Relaxed structures: PtAl

In PtAl, every Pt atom was replaced by Rh or Au. Each began in the structure of PtAl, and the atoms and the lattice relaxed within its symmetry.

PtAl (P213), relaxed in r2SCAN-L (VASP):
{"group": "P2_13", "cell": {"a": 4.897}, "sites": [["Al", "4a", 0.0937, 0.5937, 0.9063], ["Pt", "4a", 0.0938, 0.0938, 0.0938]]}

RhAl (P213), relaxed in r2SCAN+SOC (our DFT code):
{"group": "P2_13", "cell": {"a": 4.789}, "sites": [["Al", "4a", 0.0934, 0.5934, 0.9066], ["Rh", "4a", 0.1048, 0.1048, 0.1048]]}

RhAl (P213), relaxed in HSE06 (our DFT code):
{"group": "P2_13", "cell": {"a": 4.776}, "sites": [["Al", "4a", 0.0926, 0.5926, 0.9074], ["Rh", "4a", 0.1054, 0.1054, 0.1054]]}

RhAl (P213), relaxed in HISS (our DFT code):
{"group": "P2_13", "cell": {"a": 4.76}, "sites": [["Al", "4a", 0.0925, 0.5925, 0.9075], ["Rh", "4a", 0.1058, 0.1058, 0.1058]]}

AuAl (P213), unstable to distortion according to a learned potential, relaxed in r2SCAN-L (VASP):
{"group": "P2_13", "cell": {"a": 5.127}, "sites": [["Al", "4a", 0.0938, 0.5938, 0.9062], ["Au", "4a", 0.0736, 0.0736, 0.0736]]}

AuAl (P213), unstable to distortion according to a learned potential, relaxed in r2SCAN+SOC (our DFT code):
{"group": "P2_13", "cell": {"a": 5.084}, "sites": [["Al", "4a", 0.093, 0.593, 0.907], ["Au", "4a", 0.0754, 0.0754, 0.0754]]}

AuAl (P213), unstable to distortion according to a learned potential, relaxed in HSE06 (our DFT code):
{"group": "P2_13", "cell": {"a": 5.1}, "sites": [["Al", "4a", 0.0953, 0.5953, 0.9047], ["Au", "4a", 0.0786, 0.0786, 0.0786]]}

AuAl (P213), unstable to distortion according to a learned potential, relaxed in HISS (our DFT code):
{"group": "P2_13", "cell": {"a": 5.083}, "sites": [["Al", "4a", 0.0972, 0.5972, 0.9028], ["Au", "4a", 0.0807, 0.0807, 0.0807]]}

AuAl (P213), held on the lattice of PtAl, relaxed in r2SCAN (our DFT code):
{"group": "P2_13", "cell": {"a": 4.879}, "sites": [["Al", "4a", 0.0962, 0.5962, 0.9038], ["Au", "4a", 0.0841, 0.0841, 0.0841]]}

AuAl (P213), held on the lattice of PtAl, relaxed in PBEsol (our DFT code):
{"group": "P2_13", "cell": {"a": 4.869}, "sites": [["Al", "4a", 0.0957, 0.5957, 0.9043], ["Au", "4a", 0.085, 0.085, 0.085]]}

AuAl (P213), held on the lattice of PtAl, relaxed in r2SCAN-L (VASP):
{"group": "P2_13", "cell": {"a": 4.897}, "sites": [["Al", "4a", 0.0961, 0.5961, 0.9039], ["Au", "4a", 0.0833, 0.0833, 0.0833]]}

AuAl (P213), held on the lattice of PtAl, relaxed in r2SCAN+SOC (our DFT code):
{"group": "P2_13", "cell": {"a": 4.874}, "sites": [["Al", "4a", 0.096, 0.596, 0.904], ["Au", "4a", 0.0836, 0.0836, 0.0836]]}

AuAl (P213), held on the lattice of PtAl, relaxed in HSE06 (our DFT code):
{"group": "P2_13", "cell": {"a": 4.871}, "sites": [["Al", "4a", 0.097, 0.597, 0.903], ["Au", "4a", 0.0856, 0.0856, 0.0856]]}

AuAl (P213), held on the lattice of PtAl, relaxed in HISS (our DFT code):
{"group": "P2_13", "cell": {"a": 4.856}, "sites": [["Al", "4a", 0.0976, 0.5976, 0.9024], ["Au", "4a", 0.0865, 0.0865, 0.0865]]}
